Relaxed structures from a DFT study of Ni on Ge's site in GeSi (F-43m); ordered model, neutral

They can include metastable forms, forms that only their symmetry keeps from distorting, and reference structures, such as a clean host or a free molecule. Many lattices were held, and may come from another functional.

A supercell with the defect (31 Ge, 1 Ni and 32 Si atoms), relaxed in r2SCAN:
64
Lattice="0 11.1066 0 -11.1066 0 0 0 0 11.1066" pbc="T T T"
Ge -5.554 0.002 0
Ni 0 0.003 0.001
Ge -8.358 2.752 0.007
Ge -5.553 5.556 0
Ge 0 5.556 0
Ge -2.749 8.36 0.007
Si -9.817 1.293 1.291
Si -1.29 9.819 1.29
Si -4.157 1.388 1.386
Si -6.95 4.159 1.39
Si -1.386 4.159 1.386
Si -9.721 6.952 1.386
Si -4.157 6.953 1.389
Si -6.95 9.724 1.386
Ge -8.358 0.009 2.749
Ge -11.101 2.752 2.75
Ge -0.006 8.36 2.749
Ge -2.749 11.103 2.749
Ge -5.554 2.776 2.774
Ge -8.333 5.555 2.774
Ge -2.774 5.556 2.774
Ge -5.553 8.335 2.774
Si -6.95 1.392 4.157
Si -1.386 1.388 4.157
Si -9.718 4.159 4.157
Si -4.164 4.166 4.164
Si -6.943 6.945 4.164
Si -1.389 6.953 4.157
Si -9.721 9.724 4.157
Si -4.157 9.72 4.157
Ge -5.553 0.002 5.554
Ge 0 0.002 5.554
Ge -8.333 2.776 5.553
Ge -2.774 2.776 5.554
Ge -5.554 5.556 5.554
Ge 0 5.556 5.554
Ge -8.333 8.335 5.554
Ge -2.774 8.335 5.553
Si -9.721 1.388 6.95
Si -6.943 4.166 6.943
Si -4.164 6.945 6.943
Si -4.157 1.392 6.95
Si -1.389 4.159 6.95
Si -9.718 6.953 6.95
Si -6.95 9.72 6.95
Si -1.386 9.724 6.95
Ge -5.553 2.776 8.333
Ge -8.333 5.556 8.333
Ge -2.774 5.555 8.333
Ge -5.554 8.335 8.333
Ge -2.749 0.009 8.358
Ge -0.006 2.752 8.358
Ge -11.101 8.36 8.358
Ge -8.358 11.103 8.358
Si -6.95 1.388 9.722
Si -9.721 4.159 9.721
Si -4.157 4.159 9.718
Si -6.95 6.953 9.718
Si -1.386 6.952 9.721
Si -4.157 9.724 9.721
Si -1.29 1.293 9.817
Si -9.817 9.819 9.817
Ge -2.749 2.751 11.1
Ge -8.358 8.36 11.1

A supercell with the defect (107 Ge, 1 Ni and 108 Si atoms), relaxed in r2SCAN:
216
Lattice="0 16.6599 0 -16.6599 0 0 0 0 16.6599" pbc="T T T"
Ge -5.535 -0.002 0.001
Ge -5.533 5.535 -0.001
Ge -13.881 8.331 -0.002
Ge -8.334 8.327 0.003
Ge -2.775 8.331 0
Ge -11.127 11.13 0.006
Ge -5.552 11.107 0.008
Ge 0 11.11 0.007
Ge -13.964 13.95 0.006
Ge -8.327 13.889 0.001
Ge -2.747 13.893 0.049
Ni -0.167 16.637 0.024
Si -15.417 1.264 1.195
Si -9.722 1.383 1.382
Si -4.115 1.363 1.38
Si -12.518 4.145 1.374
Si -6.929 4.15 1.384
Si -1.383 4.162 1.379
Si -15.273 6.942 1.384
Si -9.723 6.928 1.383
Si -4.163 6.938 1.386
Si -12.496 9.718 1.389
Si -6.945 9.714 1.389
Si -1.39 9.718 1.392
Si -15.283 12.501 1.405
Si -9.72 12.5 1.389
Si -4.161 12.492 1.399
Si -12.511 15.273 1.387
Si -6.932 15.271 1.389
Si -1.253 15.266 1.392
Ge -0.012 2.719 2.718
Ge -13.964 16.655 2.709
Ge -8.327 -0.001 2.771
Ge -11.123 2.767 2.762
Ge -5.526 2.759 2.762
Ge -13.888 5.543 2.765
Ge -8.327 5.541 2.769
Ge -2.775 5.551 2.773
Ge -11.105 8.323 2.773
Ge -5.558 8.323 2.776
Ge 0.001 8.329 2.774
Ge -13.882 11.106 2.777
Ge -8.333 11.105 2.777
Ge -2.783 11.096 2.787
Ge -0.028 13.826 2.834
Ge -11.112 13.886 2.774
Ge -5.552 13.878 2.782
Ge -2.747 16.611 2.766
Si -12.537 1.378 4.124
Si -15.273 4.13 4.129
Si -6.928 1.381 4.155
Si -1.392 1.369 4.151
Si -9.724 4.154 4.153
Si -4.158 4.157 4.159
Si -12.497 6.934 4.159
Si -6.945 6.933 4.161
Si -1.387 6.938 4.161
Si -15.274 9.717 4.166
Si -9.72 9.715 4.164
Si -4.171 9.708 4.168
Si -12.496 12.495 4.165
Si -6.945 12.493 4.167
Si -1.401 12.454 4.206
Si -15.283 15.255 4.158
Si -9.72 15.271 4.16
Si -4.161 15.262 4.168
Ge -13.89 2.767 5.541
Ge -8.326 2.769 5.539
Ge -2.773 2.768 5.546
Ge -11.105 5.547 5.545
Ge -5.552 5.546 5.548
Ge -0.004 5.533 5.531
Ge -13.883 8.327 5.548
Ge -11.127 16.655 5.529
Ge 0 16.653 5.549
Ge -8.33 8.327 5.552
Ge -2.777 8.324 5.555
Ge -11.107 11.106 5.554
Ge -5.555 11.104 5.556
Ge 0 11.085 5.575
Ge -13.882 13.883 5.554
Ge -8.333 13.883 5.555
Ge -2.783 13.873 5.564
Ge -5.552 16.652 5.553
Si -15.274 1.383 6.938
Si -9.723 1.386 6.925
Si -4.165 1.383 6.937
Si -12.495 4.16 6.93
Si -6.944 4.16 6.935
Si -1.387 4.157 6.936
Si -15.27 6.933 6.93
Si -9.72 6.939 6.939
Si -4.166 6.936 6.94
Si -12.497 9.718 6.942
Si -6.943 9.717 6.943
Si -15.274 12.494 6.942
Si -9.72 12.496 6.945
Si -12.496 15.271 6.941
Si -6.945 15.271 6.945
Si -1.39 15.268 6.941
Si -1.39 9.707 6.953
Si -4.171 12.492 6.952
Ge -13.881 0.002 8.328
Ge -2.775 0 8.329
Ge -16.657 2.776 8.327
Ge -11.102 2.775 8.318
Ge -5.553 2.774 8.325
Ge -13.88 5.553 8.32
Ge -8.328 5.552 8.326
Ge -2.774 5.551 8.327
Ge -11.107 8.331 8.329
Ge -5.552 8.329 8.33
Ge 0 8.329 8.331
Ge -13.883 11.113 8.333
Ge -8.33 11.108 8.333
Ge -2.777 11.105 8.336
Ge -11.105 13.887 8.336
Ge -5.558 13.884 8.337
Ge 0.001 13.886 8.331
Ge -8.334 16.657 8.333
Si -12.488 1.39 9.711
Si -6.935 1.39 9.725
Si -1.386 1.388 9.716
Si -15.268 4.169 9.71
Si -9.716 4.165 9.714
Si -4.167 4.163 9.714
Si -12.495 6.944 9.716
Si -6.941 6.942 9.718
Si -1.387 6.948 9.712
Si -15.27 9.73 9.727
Si -9.72 9.721 9.721
Si -4.166 9.72 9.724
Si -12.497 12.501 9.726
Si -6.945 12.499 9.727
Si -1.387 12.499 9.722
Si -15.273 15.276 9.718
Si -9.723 15.277 9.732
Si -4.163 15.274 9.721
Ge -16.652 0.01 11.109
Ge -11.118 0.004 11.119
Ge -5.532 0.001 11.125
Ge -13.87 2.785 11.09
Ge -8.328 2.776 11.107
Ge -2.771 2.78 11.104
Ge -16.651 5.572 11.088
Ge -11.103 5.557 11.103
Ge -5.551 5.553 11.106
Ge -13.88 8.34 11.107
Ge -8.328 8.334 11.108
Ge -2.774 8.333 11.109
Ge -11.105 11.115 11.113
Ge -5.552 11.112 11.114
Ge -0.004 11.128 11.127
Ge -13.888 13.895 11.117
Ge -8.327 13.891 11.119
Ge -2.775 13.887 11.109
Si -15.256 1.409 12.48
Si -9.718 1.389 12.497
Si -4.129 1.394 12.523
Si -12.489 4.169 12.491
Si -6.937 4.164 12.496
Si -1.39 4.2 12.46
Si -15.268 6.95 12.491
Si -9.716 6.946 12.495
Si -4.167 6.946 12.497
Si -12.495 9.73 12.5
Si -6.944 9.725 12.5
Si -1.387 9.724 12.502
Si -15.273 12.531 12.53
Si -9.724 12.507 12.506
Si -4.158 12.501 12.503
Si -12.519 15.286 12.516
Si -6.929 15.276 12.509
Si -1.383 15.281 12.498
Ge -16.644 2.835 13.825
Ge -13.932 0.005 13.918
Ge -8.328 0.003 13.887
Ge -2.699 0.019 13.937
Ge -11.106 2.778 13.881
Ge -5.543 2.774 13.886
Ge -13.869 5.57 13.874
Ge -8.328 5.553 13.884
Ge -2.771 5.556 13.88
Ge -16.657 8.333 13.884
Ge -11.101 8.342 13.885
Ge -5.553 8.335 13.886
Ge -13.89 11.119 13.893
Ge -8.326 11.121 13.891
Ge -2.773 11.113 13.892
Ge -11.123 13.898 13.893
Ge -5.527 13.898 13.9
Ge -0.012 13.941 13.942
Si -12.506 1.398 15.262
Si -6.932 1.384 15.276
Si -1.147 1.38 15.281
Si -4.129 4.137 15.266
Si -15.255 4.18 15.251
Si -9.718 4.162 15.27
Si -12.487 6.949 15.27
Si -6.935 6.935 15.27
Si -1.386 6.944 15.271
Si -15.274 9.722 15.277
Si -9.723 9.735 15.274
Si -4.165 9.722 15.277
Si -12.537 12.535 15.282
Si -6.928 12.505 15.279
Si -1.392 12.508 15.291
Si -9.721 15.277 15.277
Si -4.115 15.279 15.296
Si -15.418 15.463 15.398
Ge -2.699 2.724 16.641
Ge -16.652 5.551 16.65
Ge -11.122 0.005 16.655
Ge -13.931 2.744 16.655
Ge -8.328 2.773 16.657
Ge -11.117 5.541 16.656

A supercell with the defect (31 Ge, 1 Ni and 32 Si atoms), relaxed in HSE06 with r2SCAN's correction to the forces for the k-mesh:
64
Lattice="0 11.0927 0 -11.0927 0 0 0 0 11.0927" pbc="T T T"
Ge -8.353 2.78 0.017
Ge -2.805 2.828 0.004
Ge -0.009 5.542 0.008
Ge -8.281 8.226 0.023
Ge -5.55 11.089 0.007
Si -1.096 9.81 1.094
Si -9.891 1.415 1.354
Si -4.151 1.391 1.378
Si -6.917 4.153 1.406
Si -1.41 4.185 1.41
Si -9.679 6.874 1.418
Si -4.132 6.982 1.383
Si -6.969 9.715 1.381
Ge -2.618 0.019 2.618
Ge -8.391 0.036 2.711
Ge -11.046 8.363 2.7
Ge -5.537 2.755 2.786
Ge -0.003 2.831 2.807
Ge -8.293 5.518 2.817
Ge -2.781 5.579 2.781
Ge -5.544 8.351 2.763
Si -1.383 6.981 4.132
Si -4.098 9.733 4.098
Si -6.963 1.381 4.151
Si -1.378 1.391 4.15
Si -9.698 4.158 4.204
Si -4.164 4.164 4.165
Si -6.921 6.949 4.171
Si -9.703 9.723 4.151
Ge -5.542 0.001 5.542
Ge -2.786 2.755 5.538
Ge -11.091 5.563 5.527
Ge -8.322 8.332 5.545
Ge -2.764 8.351 5.543
Ge -0.007 11.089 5.55
Ge -8.334 2.739 5.581
Ge -5.551 5.546 5.55
Si -6.936 4.138 6.936
Si -1.406 4.151 6.918
Si -9.695 6.911 6.912
Si -4.171 6.948 6.92
Si -9.74 1.359 6.986
Si -4.151 1.38 6.963
Si -6.991 9.711 6.991
Si -1.382 9.715 6.968
Ge -5.58 2.739 8.334
Ge -8.308 5.54 8.308
Ge -2.817 5.516 8.293
Ge -0.025 8.224 8.279
Ge -5.545 8.332 8.321
Ge -2.711 0.034 8.391
Ge -0.016 2.777 8.355
Ge -8.468 11.041 8.468
Si -6.987 1.359 9.74
Si -9.708 4.174 9.708
Si -4.203 4.156 9.699
Si -6.913 6.911 9.695
Si -1.419 6.874 9.679
Si -4.152 9.722 9.702
Si -1.352 1.408 9.892
Si -9.923 9.442 9.92
Ni -10.888 0.096 10.895
Ge -2.701 8.362 11.046
Ge -5.526 5.563 11.09

A supercell with the defect (31 Ge, 1 Ni and 32 Si atoms), relaxed in HSE06 with r2SCAN's correction to the forces for the k-mesh:
64
Lattice="0 11.0927 0 -11.0927 0 0 0 0 11.0927" pbc="T T T"
Ge -5.546 0.001 -0.001
Ni 0.001 0.001 -0.001
Ge -8.345 2.748 0.002
Ge -5.546 5.547 -0.001
Ge 0.001 5.547 -0.001
Ge -2.747 8.346 0.002
Si -9.796 1.297 1.299
Si -1.299 9.794 1.299
Si -4.155 1.384 1.385
Si -6.942 4.151 1.389
Si -1.385 4.153 1.385
Si -9.709 6.938 1.385
Si -4.152 6.941 1.389
Si -6.94 9.708 1.385
Ge -8.345 0.003 2.747
Ge -11.09 2.748 2.747
Ge -0.002 8.346 2.747
Ge -2.747 11.091 2.747
Ge -5.546 2.772 2.77
Ge -8.321 5.547 2.77
Ge -2.77 5.547 2.77
Ge -5.545 8.322 2.77
Si -6.942 1.388 4.152
Si -1.385 1.384 4.155
Si -9.705 4.151 4.152
Si -4.16 4.158 4.16
Si -6.934 6.933 4.16
Si -1.389 6.941 4.152
Si -9.709 9.708 4.155
Si -4.152 9.703 4.152
Ge -5.546 0.001 5.546
Ge 0.001 0.001 5.546
Ge -8.321 2.772 5.545
Ge -2.77 2.772 5.546
Ge -5.546 5.547 5.546
Ge 0.001 5.547 5.546
Ge -8.321 8.322 5.546
Ge -2.77 8.322 5.545
Si -9.709 1.384 6.94
Si -4.152 1.388 6.942
Si -6.934 4.158 6.934
Si -1.389 4.151 6.942
Si -9.705 6.941 6.942
Si -4.16 6.933 6.934
Si -6.942 9.703 6.942
Si -1.385 9.708 6.94
Ge -2.747 0.003 8.345
Ge -0.002 2.748 8.345
Ge -5.545 2.772 8.321
Ge -8.321 5.547 8.321
Ge -2.77 5.547 8.321
Ge -11.09 8.346 8.345
Ge -5.546 8.322 8.321
Ge -8.345 11.091 8.345
Si -6.94 1.384 9.709
Si -9.709 4.153 9.709
Si -4.152 4.151 9.705
Si -6.942 6.941 9.705
Si -1.385 6.938 9.709
Si -4.155 9.708 9.709
Si -1.299 1.297 9.795
Si -9.796 9.794 9.795
Ge -2.747 2.748 11.09
Ge -8.345 8.346 11.09

A supercell with the defect (31 Ge, 1 Ni and 32 Si atoms), relaxed in PBEsol with r2SCAN's correction to the forces for the k-mesh:
64
Lattice="0 11.1205 0 -11.1205 0 0 0 0 11.1205" pbc="T T T"
Ge -5.561 0 -0.001
Ge -8.383 2.738 0.025
Ge -5.556 5.564 0.004
Ge 0.001 5.559 -0.001
Ge -2.734 8.387 0.004
Si -1.247 9.875 1.248
Si -9.848 1.273 1.314
Si -4.163 1.39 1.387
Si -6.96 4.16 1.389
Si -1.387 4.159 1.387
Si -9.731 6.957 1.387
Si -4.15 6.97 1.384
Si -6.962 9.733 1.387
Ge -0.003 8.386 2.735
Ge -2.735 11.117 2.735
Ge -8.361 0.012 2.761
Ge -11.109 2.76 2.761
Ge -5.562 2.78 2.78
Ge -8.341 5.559 2.78
Ge -2.774 5.567 2.774
Ge -5.554 8.346 2.774
Si -6.956 1.393 4.171
Si -1.387 1.39 4.164
Si -9.728 4.164 4.171
Si -4.167 4.174 4.166
Si -6.947 6.954 4.167
Si -1.384 6.97 4.151
Si -9.73 9.734 4.163
Si -4.151 9.736 4.151
Ge 0.001 0 5.561
Ge -8.349 2.772 5.57
Ge -2.781 2.78 5.562
Ge -5.561 5.559 5.561
Ge -0.004 5.564 5.556
Ge -8.34 8.34 5.562
Ge -2.774 8.346 5.553
Ge -5.556 11.116 5.556
Si -4.167 6.954 6.947
Si -9.741 1.38 6.973
Si -4.171 1.393 6.957
Si -6.954 4.166 6.954
Si -1.389 4.16 6.96
Si -9.728 6.949 6.957
Si -6.96 9.731 6.96
Si -1.387 9.733 6.961
Ge -5.571 2.771 8.349
Ge -8.349 5.55 8.349
Ge -2.781 5.559 8.341
Ge -5.562 8.34 8.341
Ge -2.761 0.012 8.361
Ge -0.024 2.738 8.382
Ge -11.109 8.36 8.361
Ge -8.382 11.096 8.382
Si -6.974 1.38 9.741
Si -9.741 4.147 9.741
Si -4.171 4.164 9.728
Si -6.957 6.95 9.728
Si -1.387 6.958 9.731
Si -4.163 9.734 9.731
Si -1.313 1.273 9.847
Si -9.847 9.808 9.846
Ni -11.092 0.028 11.092
Ge -2.761 2.759 11.109
Ge -8.361 8.36 11.108
